Relaxed structures: C2N4O4S3

In C2N4O4S3, every S atom was replaced by Se or Te. Each began in the structure of C2N4O4S3, and the atoms and the lattice relaxed within its symmetry.

C2N4O4S3 (C2/c), relaxed in r2SCAN+D3(BJ):
{"group": "C2/c", "cell": {"a": 13.779, "b": 8.435, "c": 8.393, "beta": 127.36}, "sites": [["C", "8f", 0.05, 0.0328, 0.8492], ["N", "8f", 0.1012, 0.285, 0.4423], ["N", "8f", 0.1092, 0.1849, 0.9469], ["O", "8f", 0.1217, 0.2837, 0.8548], ["O", "8f", 0.1479, 0.1978, 0.1224], ["S", "4e", 0, 0.3777, 0.25], ["S", "8f", 0.1395, 0.1101, 0.5256]]}

C2N4O4S3 (C2/c), relaxed in r2SCAN+D3(BJ)-ATM:
{"group": "C2/c", "cell": {"a": 13.831, "b": 8.464, "c": 8.425, "beta": 127.44}, "sites": [["C", "8f", 0.0499, 0.0329, 0.8489], ["N", "8f", 0.101, 0.2839, 0.4419], ["N", "8f", 0.109, 0.1847, 0.9464], ["O", "8f", 0.1215, 0.2829, 0.8546], ["O", "8f", 0.1476, 0.1976, 0.1214], ["S", "4e", 0, 0.3763, 0.25], ["S", "8f", 0.1391, 0.1095, 0.525]]}

C2N4O4Se3 (C2/c), relaxed in r2SCAN+D3(BJ):
{"group": "C2/c", "cell": {"a": 13.988, "b": 8.68, "c": 8.629, "beta": 127.61}, "sites": [["C", "8f", 0.0489, 0.0406, 0.7498], ["N", "8f", 0.1077, 0.1867, 0.7709], ["N", "8f", 0.112, 0.2955, 0.2652], ["O", "8f", 0.1205, 0.2844, 0.8843], ["O", "8f", 0.1476, 0.1983, 0.677], ["Se", "4e", 0, 0.3951, 0.25], ["Se", "8f", 0.1471, 0.1072, 0.2486]]}

C2N4O4Se3 (C2/c), relaxed in rVV10:
{"group": "C2/c", "cell": {"a": 14.007, "b": 8.638, "c": 8.573, "beta": 127.32}, "sites": [["C", "8f", 0.0491, 0.0402, 0.7497], ["N", "8f", 0.1082, 0.1867, 0.7701], ["N", "8f", 0.1156, 0.3045, 0.2688], ["O", "8f", 0.1218, 0.2882, 0.885], ["O", "8f", 0.1491, 0.1972, 0.6737], ["Se", "4e", 0, 0.4057, 0.25], ["Se", "8f", 0.1493, 0.1115, 0.2484]]}

C2N4O4Se3 (C2/c), relaxed in r2SCAN+D3(BJ)-ATM:
{"group": "C2/c", "cell": {"a": 14.016, "b": 8.702, "c": 8.664, "beta": 127.54}, "sites": [["C", "8f", 0.0488, 0.0411, 0.7499], ["N", "8f", 0.1075, 0.1869, 0.7712], ["N", "8f", 0.1117, 0.2942, 0.265], ["O", "8f", 0.1202, 0.2842, 0.8841], ["O", "8f", 0.1475, 0.1987, 0.6778], ["Se", "4e", 0, 0.3936, 0.25], ["Se", "8f", 0.1468, 0.1064, 0.2485]]}

C2N4O4Te3 (C2/c), unstable to distortion according to a learned potential, relaxed in r2SCAN+D3(BJ):
{"group": "C2/c", "cell": {"a": 14.132, "b": 9.108, "c": 8.749, "beta": 125.83}, "sites": [["C", "8f", 0.0472, 0.05, 0.246], ["N", "8f", 0.1049, 0.1871, 0.267], ["N", "8f", 0.1196, 0.2979, 0.7715], ["O", "8f", 0.1165, 0.2827, 0.3761], ["O", "8f", 0.1477, 0.1977, 0.1765], ["Te", "4e", 0, 0.4128, 0.75], ["Te", "8f", 0.1596, 0.1035, 0.7477]]}

C2N4O4Te3 (C2/c), unstable to distortion according to a learned potential, relaxed in rVV10:
{"group": "C2/c", "cell": {"a": 14.189, "b": 9.05, "c": 8.712, "beta": 126.5}, "sites": [["C", "8f", 0.0472, 0.0456, 0.7455], ["N", "8f", 0.1055, 0.1826, 0.7661], ["N", "8f", 0.1238, 0.3118, 0.2757], ["O", "8f", 0.1189, 0.2828, 0.8772], ["O", "8f", 0.1488, 0.192, 0.673], ["Te", "4e", 0, 0.4282, 0.25], ["Te", "8f", 0.1613, 0.1125, 0.2467]]}

C2N4O4Te3 (C2/c), unstable to distortion according to a learned potential, relaxed in r2SCAN+D3(BJ)-ATM:
{"group": "C2/c", "cell": {"a": 14.163, "b": 9.127, "c": 8.804, "beta": 125.85}, "sites": [["C", "8f", 0.0472, 0.0506, 0.2463], ["N", "8f", 0.1049, 0.1876, 0.2676], ["N", "8f", 0.1194, 0.2966, 0.7713], ["O", "8f", 0.1163, 0.2827, 0.3761], ["O", "8f", 0.1477, 0.1984, 0.1778], ["Te", "4e", 0, 0.4113, 0.75], ["Te", "8f", 0.1591, 0.1026, 0.7474]]}

C2N4O4Se3 (C2/c), held on the lattice of C2N4O4S3, relaxed in r2SCAN+D3(BJ):
{"group": "C2/c", "cell": {"a": 13.774, "b": 8.436, "c": 8.396, "beta": 127.36}, "sites": [["C", "8f", 0.049, 0.0409, 0.3494], ["N", "8f", 0.1079, 0.1904, 0.4467], ["N", "8f", 0.1137, 0.3027, 0.9612], ["O", "8f", 0.1231, 0.2907, 0.3584], ["O", "8f", 0.1464, 0.2027, 0.6231], ["Se", "4e", 0, 0.4046, 0.75], ["Se", "8f", 0.1496, 0.1097, 0.0499]]}

C2N4O4Se3 (C2/c), held on the lattice of C2N4O4S3, relaxed in rVV10:
{"group": "C2/c", "cell": {"a": 13.809, "b": 8.376, "c": 8.384, "beta": 127.24}, "sites": [["C", "8f", 0.049, 0.041, 0.3501], ["N", "8f", 0.1083, 0.1913, 0.4482], ["N", "8f", 0.1177, 0.311, 0.9655], ["O", "8f", 0.125, 0.2947, 0.3603], ["O", "8f", 0.147, 0.2036, 0.6281], ["Se", "4e", 0, 0.414, 0.75], ["Se", "8f", 0.1518, 0.1129, 0.0554]]}

C2N4O4Se3 (C2/c), held on the lattice of C2N4O4S3, relaxed in r2SCAN+D3(BJ)-ATM:
{"group": "C2/c", "cell": {"a": 13.819, "b": 8.465, "c": 8.425, "beta": 127.43}, "sites": [["C", "8f", 0.0489, 0.0412, 0.8492], ["N", "8f", 0.1078, 0.1903, 0.9463], ["N", "8f", 0.1134, 0.3016, 0.4607], ["O", "8f", 0.1227, 0.2902, 0.858], ["O", "8f", 0.1466, 0.2024, 0.1224], ["Se", "4e", 0, 0.4032, 0.25], ["Se", "8f", 0.1491, 0.1092, 0.5491]]}
